Relaxed structures: RuPdZnGa

Films of RuPdZnGa with (110) faces were cut to different thicknesses. Each has the bulk's composition, and bare surfaces. The in-plane lattice was held at the bulk's, and all atoms relaxed.

The (110) surface of RuPdZnGa (F-43m), 4.2 Å film, relaxed in r2SCAN:
8
Lattice="6.0203 0 0 0 4.257 0 0 0 15.1201" pbc="T T F"
Zn 4.408 0 6.314
Ga 1.636 0 6.437
Pd 0.014 2.128 6.444
Ru 2.972 2.128 6.789
Ru 5.982 0 8.331
Pd 3.024 0 8.676
Ga 4.647 2.128 8.684
Zn 1.398 2.128 8.806

The (110) surface of RuPdZnGa (F-43m), 4.2 Å film, relaxed in PBEsol:
8
Lattice="5.9967 0 0 0 4.2403 0 0 0 15.1201" pbc="T T F"
Zn 4.397 0 6.307
Ga 1.62 0 6.422
Pd 0.017 2.12 6.469
Ru 2.962 2.12 6.79
Ru 5.96 0 8.33
Pd 3.015 0 8.651
Ga 4.618 2.12 8.698
Zn 1.398 2.12 8.813

The (110) surface of RuPdZnGa (F-43m), 4.2 Å film, relaxed in r2SCAN+rVV10:
8
Lattice="5.9989 0 0 0 4.2418 0 0 0 15.1201" pbc="T T F"
Zn 4.395 0 6.311
Ga 1.627 0 6.429
Pd 0.013 2.121 6.45
Ru 2.963 2.121 6.788
Ru 5.963 0 8.333
Pd 3.012 0 8.67
Ga 4.626 2.121 8.691
Zn 1.396 2.121 8.809

The (110) surface of RuPdZnGa (F-43m), 6.4 Å film, relaxed in r2SCAN:
12
Lattice="6.0203 0 0 0 4.257 0 0 0 17.2403" pbc="T T F"
Zn 4.501 0 6.379
Ga 1.545 0 6.462
Pd 0.002 2.128 6.55
Ru 3.003 2.128 6.591
Pd 3.011 0 8.62
Ru 5.996 0 8.62
Zn 1.502 2.128 8.62
Ga 4.498 2.128 8.62
Ru 3.003 2.128 10.649
Pd 0.002 2.128 10.69
Ga 1.545 0 10.779
Zn 4.501 0 10.861

The (110) surface of RuPdZnGa (F-43m), 6.4 Å film, relaxed in PBEsol:
12
Lattice="5.9967 0 0 0 4.2403 0 0 0 17.2403" pbc="T T F"
Zn 4.484 0 6.375
Ga 1.536 0 6.459
Pd 0.003 2.12 6.562
Ru 2.992 2.12 6.604
Pd 3 0 8.62
Ru 5.973 0 8.62
Zn 1.493 2.12 8.62
Ga 4.486 2.12 8.62
Ru 2.992 2.12 10.637
Pd 0.003 2.12 10.678
Ga 1.536 0 10.781
Zn 4.484 0 10.865

The (110) surface of RuPdZnGa (F-43m), 6.4 Å film, relaxed in r2SCAN+rVV10:
12
Lattice="5.9989 0 0 0 4.2418 0 0 0 17.2403" pbc="T T F"
Zn 4.486 0 6.381
Ga 1.538 0 6.461
Pd 0.002 2.121 6.555
Ru 2.993 2.121 6.595
Pd 3 0 8.62
Ru 5.975 0 8.62
Zn 1.496 2.121 8.62
Ga 4.483 2.121 8.62
Ru 2.993 2.121 10.646
Pd 0.002 2.121 10.685
Ga 1.538 0 10.779
Zn 4.486 0 10.86

The (110) surface of RuPdZnGa (F-43m), 8.5 Å film, relaxed in r2SCAN:
16
Lattice="6.0203 0 0 0 4.257 0 0 0 19.3604" pbc="T T F"
Ga 1.579 0 6.448
Zn 4.481 0 6.365
Pd 0.007 2.128 6.538
Ru 3.008 2.128 6.615
Ru 6.001 0 8.544
Zn 1.508 2.128 8.644
Ga 4.494 2.128 8.642
Pd 3.004 0 8.658
Ga 1.484 0 10.718
Zn 4.518 0 10.717
Pd 6.014 2.128 10.702
Ru 2.99 2.128 10.816
Ru 6.018 0 12.745
Pd 3.018 0 12.823
Ga 4.589 2.128 12.913
Zn 1.471 2.128 12.996

The (110) surface of RuPdZnGa (F-43m), 8.5 Å film, relaxed in PBEsol:
16
Lattice="5.9967 0 0 0 4.2403 0 0 0 19.3604" pbc="T T F"
Ga 1.568 0 6.445
Zn 4.467 0 6.364
Pd 0.008 2.12 6.561
Ru 2.997 2.12 6.631
Ru 5.977 0 8.55
Pd 2.992 0 8.653
Zn 1.501 2.12 8.653
Ga 4.478 2.12 8.653
Ga 1.48 0 10.708
Zn 4.499 0 10.707
Pd 5.99 2.12 10.707
Ru 2.979 2.12 10.811
Ru 5.995 0 12.73
Pd 3.006 0 12.799
Ga 4.566 2.12 12.915
Zn 1.469 2.12 12.997

The (110) surface of RuPdZnGa (F-43m), 8.5 Å film, relaxed in r2SCAN+rVV10:
16
Lattice="5.9989 0 0 0 4.2418 0 0 0 19.3604" pbc="T T F"
Ga 1.57 0 6.448
Zn 4.468 0 6.368
Pd 0.007 2.121 6.548
Ru 2.998 2.121 6.621
Ru 5.979 0 8.549
Zn 1.502 2.121 8.648
Ga 4.479 2.121 8.647
Pd 2.993 0 8.657
Ga 1.479 0 10.713
Zn 4.501 0 10.713
Pd 5.992 2.121 10.703
Ru 2.98 2.121 10.811
Ru 5.997 0 12.739
Pd 3.007 0 12.813
Ga 4.569 2.121 12.912
Zn 1.469 2.121 12.992
